Relaxed structures: Ti4Al2CN

Films of Ti4Al2CN with (10-10) faces were cut to different thicknesses. Each has the bulk's composition, and bare surfaces. The in-plane lattice was held at the bulk's, and all atoms relaxed.

The (10-10) surface of Ti4Al2CN (P-3m1), 5.2 Å film, relaxed in PBEsol (Quantum ESPRESSO):
16
Lattice="3.0038 0 0 0 13.5541 0 0 0 17.3371" pbc="T T F"
Al 0 9.997 5.766
Ti 0 1.83 7.144
Ti 0 4.991 7.194
C 1.502 0.488 7.38
N 1.502 6.29 7.405
Ti 0 7.663 7.81
Ti 0 12.635 7.825
Al 1.502 10.139 8.001
Al 0 3.415 9.336
Ti 1.502 0.919 9.513
Ti 1.502 5.891 9.527
N 0 7.265 9.932
C 0 13.066 9.957
Ti 1.502 8.563 10.143
Ti 1.502 11.724 10.193
Al 1.502 3.557 11.571

The (10-10) surface of Ti4Al2CN (P-3m1), 7.8 Å film, relaxed in PBEsol (Quantum ESPRESSO):
24
Lattice="3.0038 0 0 0 13.5541 0 0 0 19.9394" pbc="T T F"
Al 0 10.128 6.524
Ti 0 1.63 6.759
Ti 0 5.216 6.848
C 1.502 0.368 7.269
N 1.502 6.47 7.318
Ti 0 12.641 8.039
Ti 0 7.687 8.051
Al 0 3.406 8.758
Al 1.502 10.135 8.82
Ti 1.502 1.209 9.261
Ti 1.502 5.597 9.271
C 0 0 9.97
N 0 6.777 9.97
Ti 1.502 7.958 10.669
Ti 1.502 12.345 10.678
Al 1.502 3.419 11.119
Al 0 10.148 11.181
Ti 0 0.913 11.901
Ti 0 5.867 11.889
N 1.502 7.084 12.621
C 1.502 13.186 12.671
Ti 0 8.338 13.091
Ti 0 11.924 13.18
Al 0 3.426 13.416

The (10-10) surface of Ti4Al2CN (P-3m1), 10.4 Å film, relaxed in PBEsol (Quantum ESPRESSO):
32
Lattice="3.0038 0 0 0 13.5541 0 0 0 22.5416" pbc="T T F"
Ti 0 1.52 6.669
Al 0 10.13 6.681
Ti 0 5.361 6.777
C 1.502 0.29 7.226
N 1.502 6.563 7.329
Ti 0 7.739 8.132
Ti 0 12.606 8.066
Al 0 3.414 8.582
Al 1.502 10.149 9.02
Ti 1.502 1.217 9.177
Ti 1.502 5.584 9.23
C 0 0.016 9.951
N 0 6.767 9.984
Ti 1.502 7.904 10.783
Ti 1.502 12.427 10.782
Al 1.502 3.403 11.002
Al 0 10.151 11.54
Ti 0 1.127 11.76
Ti 0 5.65 11.758
N 1.502 6.787 12.557
C 1.502 13.539 12.59
Ti 0 7.97 13.311
Ti 0 12.337 13.365
Al 0 3.405 13.521
Al 1.502 10.14 13.96
Ti 1.502 5.815 14.41
Ti 1.502 0.948 14.475
N 0 6.991 15.213
C 0 13.264 15.316
Ti 1.502 8.193 15.764
Al 1.502 3.424 15.861
Ti 1.502 12.034 15.873

The (10-10) surface of Ti4Al2CN (P-3m1), 13.0 Å film, relaxed in PBEsol (Quantum ESPRESSO):
40
Lattice="3.0038 0 0 0 13.5541 0 0 0 25.1439" pbc="T T F"
Ti 0 1.488 6.668
Al 0 10.123 6.71
Ti 0 5.391 6.776
C 1.502 0.252 7.208
N 1.502 6.59 7.335
Ti 0 12.583 8.071
Ti 0 7.753 8.157
Al 0 3.421 8.566
Ti 1.502 1.207 9.143
Al 1.502 10.145 9.066
Ti 1.502 5.606 9.225
C 0 0.007 9.942
N 0 6.781 10
Ti 1.502 7.904 10.829
Ti 1.502 12.427 10.784
Al 1.502 3.406 10.972
Al 0 10.162 11.648
Ti 0 1.148 11.719
Ti 0 5.627 11.756
C 1.502 0 12.572
N 1.502 6.777 12.572
Ti 0 7.927 13.388
Ti 0 12.406 13.425
Al 0 3.392 13.496
Al 1.502 10.148 14.172
Ti 1.502 5.65 14.315
Ti 1.502 1.127 14.36
N 0 6.773 15.144
C 0 13.548 15.202
Ti 1.502 7.948 15.919
Ti 1.502 12.347 16.001
Al 1.502 3.409 16.078
Al 0 10.133 16.578
Ti 0 5.801 16.987
Ti 0 0.971 17.073
N 1.502 6.964 17.809
C 1.502 13.302 17.936
Al 0 3.431 18.434
Ti 0 8.163 18.368
Ti 0 12.066 18.476
